GeNbCSn (Pmm2)

This crystal was built from GeSiCSn (Pmm2; itself made from SiC by substitution) by replacing Si by Pb, then replacing Pb by Nb.

PBE: plane-wave DFT (GPAW), gave the structure
MACE-MPA-0: machine-learned potential, relaxed for itself

Computing times, on virtual CPUs of a shared server
Method | k-points | One run
PBE (GPAW) | 10×9×6 | 3.2 min on 2 CPUs
r2SCAN+rVV10 (VASP) | 10×9×6 | not given
MACE-MPA-0 | n/a | under 1 s on 1 CPU
One run is the wall time to compute the 4-atom cell from scratch, at fixed geometry with those k-points, plus any analysis of its bands, orbitals and charges, which differs between methods.

The cell's proportions changed by 23% as it relaxed. A machine-learned potential finds that this structure, once disturbed, distorts and gains at least 74 meV per atom. The density of states is a broadened average over interpolated bands, and can be 20% or more from the value at the Fermi level itself. The formation energy's elemental references include diamond-cubic C. The Fermi velocity is from interpolated bands, which at times puts it 10 to 20% too low.

Formation energy (eV/atom): PBE gives 0.503, MACE-MPA-0 gives 0.403
Volume per atom (Å³): PBE gives 19.96, MACE-MPA-0 gives 19.90
Bulk modulus (GPa): MACE-MPA-0 gives 72
Density of states at E_F (states/eV per atom): PBE gives 0.59
Mean Fermi velocity (10⁵ m/s): PBE gives 4.2

It has no band gap in PBE, and the states at the Fermi level are mainly Nb d.

At 0 K, MACE-MPA-0 finds it unstable, with imaginary vibration in a supercell of 32 atoms (down to 83i cm⁻¹). In PBE it is unstable against its elements.

The crystal is orthorhombic (Pmm2). Its primitive cell in JSON:
{"lattice_angstrom": [[3.3109, 0.0, 0.0], [0.0, 3.7369, 0.0], [0.0, 0.0, 6.4542]], "species": ["C", "Nb", "Ge", "Sn"], "fractional": [[0.0, 0.0, 0.9721], [0.0, 0.5, 0.8327], [0.5, 0.5, 0.5037], [0.5, 0.0, 0.1915]]}